Crystal record: EuFe4B4 (P42/n)

The starting structure is that of PrFe4B4 (P42/n), with Pr replaced by Eu.

VASP relaxed the atoms and the lattice in PBE+U, with PBE PAW potentials (B, Fe_pv, Eu), a 520 eV cutoff, Gaussian smearing of 0.1 eV, U = 6 eV on Eu f and 4×4×7 k-points along the computed cell's own vectors. The spins are collinear and spin–orbit coupling is left out, so no moment has an orbital part. An atom's moment is the part within a sphere round it, so the atoms' moments needn't add up to the cell's. In a test, such moments on V to Ni lay typically 0.2 to 0.4 μB from measured ordered moments. In a test, a search of spin orders like the one below ended with antiparallel spins for three in four known antiferromagnets, and with parallel ones for seven in eight ferromagnets.

Computing times, on virtual CPUs of a shared Intel Xeon server
Method | k-points | Work | Runs | Total CPU time
PBE+U (VASP) | 4×4×7 | 1 cell of 18 atoms, relaxed | 4 | 11 h
A total includes any relaxation, mostly from another method's geometry, and further runs for band edges, spin states, other properties or references, whose cells and meshes can differ.

The PBE+U formation energy is against the pure elements, each relaxed by the same method, and has no fitted corrections. In a test on known compounds, such values lay typically 0.05 eV per atom from measured enthalpies, and over 0.18 in one case of ten. It doesn't show whether the crystal is stable against other compounds.

Net spin moment of the 18-atom cell: PBE+U gives 9.95 μB
Formation energy: PBE+U gives −0.319 eV/atom
Volume: PBE+U gives 10.55 Å³ per atom

In PBE+U the state given has antiparallel spins that don't cancel, and no gap or one of under 0.1 eV. Its spins started with sizes of 3 μB on Fe and 7 μB on Eu. The crystal was first relaxed from a start with the spin of Eu opposed to those of the 3d metals, and one other pattern of signs was then tried at that geometry. The first state is the one given. The other had parallel spins, with a net moment of 17.55 μB for this cell, and lay 26 meV per atom of Eu or Fe above it. An order that wasn't tried may lie lower. The relaxation kept the symmetry of the atoms and their starting spins. Any distortions of under 0.02 Å were then averaged out.

The crystal is tetragonal (P42/n). Its 18-atom cell in fractional coordinates:
a, b, c = 7.05, 7.05, 3.822 Å; α, β, γ = 90°, 90°, 90°
B 0.667 0.8032 0.1091
B 0.333 0.1968 0.1091
B 0.3032 0.833 0.6091
B 0.6968 0.167 0.6091
B 0.833 0.6968 0.3909
B 0.167 0.3032 0.3909
B 0.1968 0.667 0.8909
B 0.8032 0.333 0.8909
Fe 0.13 0.3845 0.8873
Fe 0.87 0.6155 0.8873
Fe 0.8845 0.37 0.3873
Fe 0.1155 0.63 0.3873
Fe 0.37 0.1155 0.6127
Fe 0.63 0.8845 0.6127
Fe 0.6155 0.13 0.1127
Fe 0.3845 0.87 0.1127
Eu 0 0 0
Eu 0.5 0.5 0.5

Spin moments in μB, in the same order of atoms:
PBE+U: 0.04 0.04 0.04 0.04 0.04 0.04 0.04 0.04 −0.55 −0.55 −0.55 −0.55 −0.55 −0.55 −0.55 −0.55 6.61 6.61